Relaxed structures: Ta3NbS7Se

Biaxial strain was applied to Ta3NbS7Se in the (0001) plane. Positive strain is tensile. The atoms and the rest of the lattice relaxed, so that the only stress is the imposed one.

Ta3NbS7Se (P3m1), -3% biaxial strain in the (0001) plane, relaxed in PBE+D3(BJ):
{"group": "P3m1", "cell": {"a": 3.219, "c": 23.796}, "sites": [["Nb", "1c", "2/3", "1/3", 0.6283], ["S", "1a", 0, 0, 0.3032], ["S", "1a", 0, 0, 0.8086], ["S", "1a", 0, 0, 0.9426], ["S", "1b", "1/3", "2/3", 0.0571], ["S", "1b", "1/3", "2/3", 0.1911], ["S", "1b", "1/3", "2/3", 0.5613], ["S", "1b", "1/3", "2/3", 0.6954], ["Se", "1a", 0, 0, 0.4439], ["Ta", "1c", "2/3", "1/3", 0.124], ["Ta", "1c", "2/3", "1/3", 0.3692], ["Ta", "1c", "2/3", "1/3", 0.8754]]}

Ta3NbS7Se (P3m1), -1.5% biaxial strain in the (0001) plane, relaxed in PBE+D3(BJ):
{"group": "P3m1", "cell": {"a": 3.269, "c": 23.712}, "sites": [["Nb", "1c", "2/3", "1/3", 0.6283], ["S", "1a", 0, 0, 0.304], ["S", "1a", 0, 0, 0.8089], ["S", "1a", 0, 0, 0.9419], ["S", "1b", "1/3", "2/3", 0.0576], ["S", "1b", "1/3", "2/3", 0.1905], ["S", "1b", "1/3", "2/3", 0.5618], ["S", "1b", "1/3", "2/3", 0.6948], ["Se", "1a", 0, 0, 0.4437], ["Ta", "1c", "2/3", "1/3", 0.1239], ["Ta", "1c", "2/3", "1/3", 0.3694], ["Ta", "1c", "2/3", "1/3", 0.8753]]}

Ta3NbS7Se (P3m1), +1.5% biaxial strain in the (0001) plane, relaxed in PBE+D3(BJ):
{"group": "P3m1", "cell": {"a": 3.368, "c": 23.349}, "sites": [["Nb", "1c", "2/3", "1/3", 0.6281], ["S", "1a", 0, 0, 0.3054], ["S", "1a", 0, 0, 0.8089], ["S", "1a", 0, 0, 0.941], ["S", "1b", "1/3", "2/3", 0.0577], ["S", "1b", "1/3", "2/3", 0.1898], ["S", "1b", "1/3", "2/3", 0.5621], ["S", "1b", "1/3", "2/3", 0.694], ["Se", "1a", 0, 0, 0.444], ["Ta", "1c", "2/3", "1/3", 0.1237], ["Ta", "1c", "2/3", "1/3", 0.3702], ["Ta", "1c", "2/3", "1/3", 0.8749]]}

Ta3NbS7Se (P3m1), +3% biaxial strain in the (0001) plane, relaxed in PBE+D3(BJ):
{"group": "P3m1", "cell": {"a": 3.418, "c": 23.201}, "sites": [["Nb", "1c", "2/3", "1/3", 0.6281], ["S", "1a", 0, 0, 0.3059], ["S", "1a", 0, 0, 0.8091], ["S", "1a", 0, 0, 0.9407], ["S", "1b", "1/3", "2/3", 0.0579], ["S", "1b", "1/3", "2/3", 0.1895], ["S", "1b", "1/3", "2/3", 0.5623], ["S", "1b", "1/3", "2/3", 0.6937], ["Se", "1a", 0, 0, 0.444], ["Ta", "1c", "2/3", "1/3", 0.1236], ["Ta", "1c", "2/3", "1/3", 0.3704], ["Ta", "1c", "2/3", "1/3", 0.8749]]}

Ta3NbS7Se (P3m1), +3% biaxial strain in the (0001) plane, other dimensions held, relaxed in PBE+D3(BJ):
{"group": "P3m1", "cell": {"a": 3.418, "c": 23.536}, "sites": [["Nb", "1c", "2/3", "1/3", 0.628], ["S", "1a", 0, 0, 0.3068], ["S", "1a", 0, 0, 0.8099], ["S", "1a", 0, 0, 0.9398], ["S", "1b", "1/3", "2/3", 0.0589], ["S", "1b", "1/3", "2/3", 0.1888], ["S", "1b", "1/3", "2/3", 0.5631], ["S", "1b", "1/3", "2/3", 0.6928], ["Se", "1a", 0, 0, 0.4431], ["Ta", "1c", "2/3", "1/3", 0.1238], ["Ta", "1c", "2/3", "1/3", 0.3704], ["Ta", "1c", "2/3", "1/3", 0.8748]]}
